Relaxed structures: In7GaSe4S4

A uniaxial stress strained In7GaSe4S4 along [0001]. Positive strain is tensile. Indices refer to the conventional cell of the ordered crystal (P3m1). The atoms and the rest of the lattice relaxed, so that the only stress is the imposed one.

In7GaSe4S4 (P3m1), -1.5% uniaxial strain along [0001], relaxed in HSE06+D3 (VASP):
{"group": "P3m1", "cell": {"a": 3.915, "c": 33.232}, "sites": [["Ga", "1b", "1/3", "2/3", 0.6716], ["In", "1b", "1/3", "2/3", 0.0798], ["In", "1b", "1/3", "2/3", 0.1634], ["In", "1b", "1/3", "2/3", 0.5926], ["In", "1c", "2/3", "1/3", 0.3399], ["In", "1c", "2/3", "1/3", 0.4237], ["In", "1c", "2/3", "1/3", 0.8268], ["In", "1c", "2/3", "1/3", 0.9107], ["S", "1b", "1/3", "2/3", 0.4575], ["S", "1b", "1/3", "2/3", 0.793], ["S", "1b", "1/3", "2/3", 0.9445], ["S", "1c", "2/3", "1/3", 0.699], ["Se", "1b", "1/3", "2/3", 0.3006], ["Se", "1c", "2/3", "1/3", 0.0405], ["Se", "1c", "2/3", "1/3", 0.2028], ["Se", "1c", "2/3", "1/3", 0.5534]]}

In7GaSe4S4 (P3m1), -1.5% uniaxial strain along [0001], relaxed in rev-vdW-DF2 (VASP):
{"group": "P3m1", "cell": {"a": 3.944, "c": 32.563}, "sites": [["Ga", "1b", "1/3", "2/3", 0.6727], ["In", "1b", "1/3", "2/3", 0.0788], ["In", "1b", "1/3", "2/3", 0.1644], ["In", "1b", "1/3", "2/3", 0.5919], ["In", "1c", "2/3", "1/3", 0.3391], ["In", "1c", "2/3", "1/3", 0.4249], ["In", "1c", "2/3", "1/3", 0.8256], ["In", "1c", "2/3", "1/3", 0.9116], ["S", "1b", "1/3", "2/3", 0.4605], ["S", "1b", "1/3", "2/3", 0.7902], ["S", "1b", "1/3", "2/3", 0.9472], ["S", "1c", "2/3", "1/3", 0.7013], ["Se", "1b", "1/3", "2/3", 0.2978], ["Se", "1c", "2/3", "1/3", 0.0375], ["Se", "1c", "2/3", "1/3", 0.2058], ["Se", "1c", "2/3", "1/3", 0.5508]]}

In7GaSe4S4 (P3m1), -1.5% uniaxial strain along [0001], relaxed in r2SCAN+D3(BJ) (VASP):
{"group": "P3m1", "cell": {"a": 3.915, "c": 32.613}, "sites": [["Ga", "1b", "1/3", "2/3", 0.6723], ["In", "1b", "1/3", "2/3", 0.079], ["In", "1b", "1/3", "2/3", 0.164], ["In", "1b", "1/3", "2/3", 0.5923], ["In", "1c", "2/3", "1/3", 0.3396], ["In", "1c", "2/3", "1/3", 0.4248], ["In", "1c", "2/3", "1/3", 0.8258], ["In", "1c", "2/3", "1/3", 0.9112], ["S", "1b", "1/3", "2/3", 0.4596], ["S", "1b", "1/3", "2/3", 0.7911], ["S", "1b", "1/3", "2/3", 0.9461], ["S", "1c", "2/3", "1/3", 0.7003], ["Se", "1b", "1/3", "2/3", 0.2991], ["Se", "1c", "2/3", "1/3", 0.0386], ["Se", "1c", "2/3", "1/3", 0.2045], ["Se", "1c", "2/3", "1/3", 0.552]]}

In7GaSe4S4 (P3m1), -0.75% uniaxial strain along [0001], relaxed in HSE06+D3 (VASP):
{"group": "P3m1", "cell": {"a": 3.914, "c": 33.485}, "sites": [["Ga", "1b", "1/3", "2/3", 0.6713], ["In", "1b", "1/3", "2/3", 0.0801], ["In", "1b", "1/3", "2/3", 0.1631], ["In", "1b", "1/3", "2/3", 0.5929], ["In", "1c", "2/3", "1/3", 0.3401], ["In", "1c", "2/3", "1/3", 0.4234], ["In", "1c", "2/3", "1/3", 0.8271], ["In", "1c", "2/3", "1/3", 0.9105], ["S", "1b", "1/3", "2/3", 0.457], ["S", "1b", "1/3", "2/3", 0.7936], ["S", "1b", "1/3", "2/3", 0.9442], ["S", "1c", "2/3", "1/3", 0.6986], ["Se", "1b", "1/3", "2/3", 0.301], ["Se", "1c", "2/3", "1/3", 0.041], ["Se", "1c", "2/3", "1/3", 0.2023], ["Se", "1c", "2/3", "1/3", 0.5539]]}

In7GaSe4S4 (P3m1), -0.75% uniaxial strain along [0001], relaxed in rev-vdW-DF2 (VASP):
{"group": "P3m1", "cell": {"a": 3.939, "c": 32.811}, "sites": [["Ga", "1b", "1/3", "2/3", 0.6724], ["In", "1b", "1/3", "2/3", 0.079], ["In", "1b", "1/3", "2/3", 0.1641], ["In", "1b", "1/3", "2/3", 0.5921], ["In", "1c", "2/3", "1/3", 0.3393], ["In", "1c", "2/3", "1/3", 0.4246], ["In", "1c", "2/3", "1/3", 0.8259], ["In", "1c", "2/3", "1/3", 0.9114], ["S", "1b", "1/3", "2/3", 0.4601], ["S", "1b", "1/3", "2/3", 0.7906], ["S", "1b", "1/3", "2/3", 0.9469], ["S", "1c", "2/3", "1/3", 0.701], ["Se", "1b", "1/3", "2/3", 0.2981], ["Se", "1c", "2/3", "1/3", 0.0379], ["Se", "1c", "2/3", "1/3", 0.2053], ["Se", "1c", "2/3", "1/3", 0.5512]]}

In7GaSe4S4 (P3m1), -0.75% uniaxial strain along [0001], relaxed in r2SCAN+D3(BJ) (VASP):
{"group": "P3m1", "cell": {"a": 3.911, "c": 32.862}, "sites": [["Ga", "1b", "1/3", "2/3", 0.6723], ["In", "1b", "1/3", "2/3", 0.0791], ["In", "1b", "1/3", "2/3", 0.1636], ["In", "1b", "1/3", "2/3", 0.5927], ["In", "1c", "2/3", "1/3", 0.3397], ["In", "1c", "2/3", "1/3", 0.4244], ["In", "1c", "2/3", "1/3", 0.826], ["In", "1c", "2/3", "1/3", 0.9109], ["S", "1b", "1/3", "2/3", 0.4592], ["S", "1b", "1/3", "2/3", 0.7914], ["S", "1b", "1/3", "2/3", 0.9456], ["S", "1c", "2/3", "1/3", 0.7002], ["Se", "1b", "1/3", "2/3", 0.2994], ["Se", "1c", "2/3", "1/3", 0.0389], ["Se", "1c", "2/3", "1/3", 0.204], ["Se", "1c", "2/3", "1/3", 0.5526]]}

In7GaSe4S4 (P3m1), +0.75% uniaxial strain along [0001], relaxed in HSE06+D3 (VASP):
{"group": "P3m1", "cell": {"a": 3.909, "c": 33.991}, "sites": [["Ga", "1b", "1/3", "2/3", 0.6708], ["In", "1b", "1/3", "2/3", 0.0808], ["In", "1b", "1/3", "2/3", 0.1627], ["In", "1b", "1/3", "2/3", 0.5934], ["In", "1c", "2/3", "1/3", 0.3407], ["In", "1c", "2/3", "1/3", 0.4227], ["In", "1c", "2/3", "1/3", 0.8275], ["In", "1c", "2/3", "1/3", 0.9098], ["S", "1b", "1/3", "2/3", 0.4561], ["S", "1b", "1/3", "2/3", 0.7943], ["S", "1b", "1/3", "2/3", 0.9431], ["S", "1c", "2/3", "1/3", 0.6979], ["Se", "1b", "1/3", "2/3", 0.3019], ["Se", "1c", "2/3", "1/3", 0.0421], ["Se", "1c", "2/3", "1/3", 0.2015], ["Se", "1c", "2/3", "1/3", 0.5548]]}

In7GaSe4S4 (P3m1), +0.75% uniaxial strain along [0001], relaxed in rev-vdW-DF2 (VASP):
{"group": "P3m1", "cell": {"a": 3.931, "c": 33.307}, "sites": [["Ga", "1b", "1/3", "2/3", 0.6718], ["In", "1b", "1/3", "2/3", 0.0795], ["In", "1b", "1/3", "2/3", 0.1636], ["In", "1b", "1/3", "2/3", 0.5925], ["In", "1c", "2/3", "1/3", 0.3398], ["In", "1c", "2/3", "1/3", 0.4241], ["In", "1c", "2/3", "1/3", 0.8264], ["In", "1c", "2/3", "1/3", 0.9108], ["S", "1b", "1/3", "2/3", 0.4593], ["S", "1b", "1/3", "2/3", 0.7914], ["S", "1b", "1/3", "2/3", 0.9461], ["S", "1c", "2/3", "1/3", 0.7003], ["Se", "1b", "1/3", "2/3", 0.299], ["Se", "1c", "2/3", "1/3", 0.0388], ["Se", "1c", "2/3", "1/3", 0.2045], ["Se", "1c", "2/3", "1/3", 0.5519]]}

In7GaSe4S4 (P3m1), +0.75% uniaxial strain along [0001], relaxed in r2SCAN+D3(BJ) (VASP):
{"group": "P3m1", "cell": {"a": 3.904, "c": 33.358}, "sites": [["Ga", "1b", "1/3", "2/3", 0.6716], ["In", "1b", "1/3", "2/3", 0.0798], ["In", "1b", "1/3", "2/3", 0.1632], ["In", "1b", "1/3", "2/3", 0.593], ["In", "1c", "2/3", "1/3", 0.3403], ["In", "1c", "2/3", "1/3", 0.4239], ["In", "1c", "2/3", "1/3", 0.8266], ["In", "1c", "2/3", "1/3", 0.9104], ["S", "1b", "1/3", "2/3", 0.4584], ["S", "1b", "1/3", "2/3", 0.7922], ["S", "1b", "1/3", "2/3", 0.9449], ["S", "1c", "2/3", "1/3", 0.6993], ["Se", "1b", "1/3", "2/3", 0.3003], ["Se", "1c", "2/3", "1/3", 0.0399], ["Se", "1c", "2/3", "1/3", 0.2032], ["Se", "1c", "2/3", "1/3", 0.5533]]}

In7GaSe4S4 (P3m1), +1.5% uniaxial strain along [0001], relaxed in HSE06+D3 (VASP):
{"group": "P3m1", "cell": {"a": 3.907, "c": 34.244}, "sites": [["Ga", "1b", "1/3", "2/3", 0.6704], ["In", "1b", "1/3", "2/3", 0.0809], ["In", "1b", "1/3", "2/3", 0.1623], ["In", "1b", "1/3", "2/3", 0.5936], ["In", "1c", "2/3", "1/3", 0.341], ["In", "1c", "2/3", "1/3", 0.4226], ["In", "1c", "2/3", "1/3", 0.8279], ["In", "1c", "2/3", "1/3", 0.9096], ["S", "1b", "1/3", "2/3", 0.4557], ["S", "1b", "1/3", "2/3", 0.7948], ["S", "1b", "1/3", "2/3", 0.9427], ["S", "1c", "2/3", "1/3", 0.6974], ["Se", "1b", "1/3", "2/3", 0.3025], ["Se", "1c", "2/3", "1/3", 0.0424], ["Se", "1c", "2/3", "1/3", 0.2008], ["Se", "1c", "2/3", "1/3", 0.5553]]}

In7GaSe4S4 (P3m1), +1.5% uniaxial strain along [0001], relaxed in rev-vdW-DF2 (VASP):
{"group": "P3m1", "cell": {"a": 3.928, "c": 33.555}, "sites": [["Ga", "1b", "1/3", "2/3", 0.6715], ["In", "1b", "1/3", "2/3", 0.0798], ["In", "1b", "1/3", "2/3", 0.1634], ["In", "1b", "1/3", "2/3", 0.5927], ["In", "1c", "2/3", "1/3", 0.34], ["In", "1c", "2/3", "1/3", 0.4238], ["In", "1c", "2/3", "1/3", 0.8268], ["In", "1c", "2/3", "1/3", 0.9107], ["S", "1b", "1/3", "2/3", 0.4588], ["S", "1b", "1/3", "2/3", 0.7919], ["S", "1b", "1/3", "2/3", 0.9458], ["S", "1c", "2/3", "1/3", 0.6999], ["Se", "1b", "1/3", "2/3", 0.2994], ["Se", "1c", "2/3", "1/3", 0.0393], ["Se", "1c", "2/3", "1/3", 0.204], ["Se", "1c", "2/3", "1/3", 0.5523]]}

In7GaSe4S4 (P3m1), +1.5% uniaxial strain along [0001], relaxed in r2SCAN+D3(BJ) (VASP):
{"group": "P3m1", "cell": {"a": 3.902, "c": 33.607}, "sites": [["Ga", "1b", "1/3", "2/3", 0.6712], ["In", "1b", "1/3", "2/3", 0.08], ["In", "1b", "1/3", "2/3", 0.163], ["In", "1b", "1/3", "2/3", 0.5932], ["In", "1c", "2/3", "1/3", 0.3404], ["In", "1c", "2/3", "1/3", 0.4235], ["In", "1c", "2/3", "1/3", 0.827], ["In", "1c", "2/3", "1/3", 0.9102], ["S", "1b", "1/3", "2/3", 0.4578], ["S", "1b", "1/3", "2/3", 0.7927], ["S", "1b", "1/3", "2/3", 0.9446], ["S", "1c", "2/3", "1/3", 0.6989], ["Se", "1b", "1/3", "2/3", 0.3007], ["Se", "1c", "2/3", "1/3", 0.0403], ["Se", "1c", "2/3", "1/3", 0.2027], ["Se", "1c", "2/3", "1/3", 0.5537]]}

In7GaSe4S4 (P3m1), +1.5% uniaxial strain along [0001], other dimensions held, relaxed in HSE06+D3 (VASP):
{"group": "P3m1", "cell": {"a": 3.911, "c": 34.244}, "sites": [["Ga", "1b", "1/3", "2/3", 0.6704], ["In", "1b", "1/3", "2/3", 0.081], ["In", "1b", "1/3", "2/3", 0.1623], ["In", "1b", "1/3", "2/3", 0.5936], ["In", "1c", "2/3", "1/3", 0.341], ["In", "1c", "2/3", "1/3", 0.4226], ["In", "1c", "2/3", "1/3", 0.8279], ["In", "1c", "2/3", "1/3", 0.9096], ["S", "1b", "1/3", "2/3", 0.4557], ["S", "1b", "1/3", "2/3", 0.7948], ["S", "1b", "1/3", "2/3", 0.9427], ["S", "1c", "2/3", "1/3", 0.6972], ["Se", "1b", "1/3", "2/3", 0.3026], ["Se", "1c", "2/3", "1/3", 0.0425], ["Se", "1c", "2/3", "1/3", 0.2008], ["Se", "1c", "2/3", "1/3", 0.5553]]}

In7GaSe4S4 (P3m1), +1.5% uniaxial strain along [0001], other dimensions held, relaxed in rev-vdW-DF2 (VASP):
{"group": "P3m1", "cell": {"a": 3.935, "c": 33.555}, "sites": [["Ga", "1b", "1/3", "2/3", 0.6715], ["In", "1b", "1/3", "2/3", 0.0798], ["In", "1b", "1/3", "2/3", 0.1634], ["In", "1b", "1/3", "2/3", 0.5927], ["In", "1c", "2/3", "1/3", 0.34], ["In", "1c", "2/3", "1/3", 0.4238], ["In", "1c", "2/3", "1/3", 0.8267], ["In", "1c", "2/3", "1/3", 0.9107], ["S", "1b", "1/3", "2/3", 0.4587], ["S", "1b", "1/3", "2/3", 0.792], ["S", "1b", "1/3", "2/3", 0.9457], ["S", "1c", "2/3", "1/3", 0.6998], ["Se", "1b", "1/3", "2/3", 0.2995], ["Se", "1c", "2/3", "1/3", 0.0394], ["Se", "1c", "2/3", "1/3", 0.2039], ["Se", "1c", "2/3", "1/3", 0.5524]]}

In7GaSe4S4 (P3m1), +1.5% uniaxial strain along [0001], other dimensions held, relaxed in r2SCAN+D3(BJ) (VASP):
{"group": "P3m1", "cell": {"a": 3.907, "c": 33.607}, "sites": [["Ga", "1b", "1/3", "2/3", 0.6712], ["In", "1b", "1/3", "2/3", 0.08], ["In", "1b", "1/3", "2/3", 0.163], ["In", "1b", "1/3", "2/3", 0.5932], ["In", "1c", "2/3", "1/3", 0.3404], ["In", "1c", "2/3", "1/3", 0.4235], ["In", "1c", "2/3", "1/3", 0.8269], ["In", "1c", "2/3", "1/3", 0.9102], ["S", "1b", "1/3", "2/3", 0.4578], ["S", "1b", "1/3", "2/3", 0.7928], ["S", "1b", "1/3", "2/3", 0.9445], ["S", "1c", "2/3", "1/3", 0.6988], ["Se", "1b", "1/3", "2/3", 0.3008], ["Se", "1c", "2/3", "1/3", 0.0404], ["Se", "1c", "2/3", "1/3", 0.2027], ["Se", "1c", "2/3", "1/3", 0.5537]]}
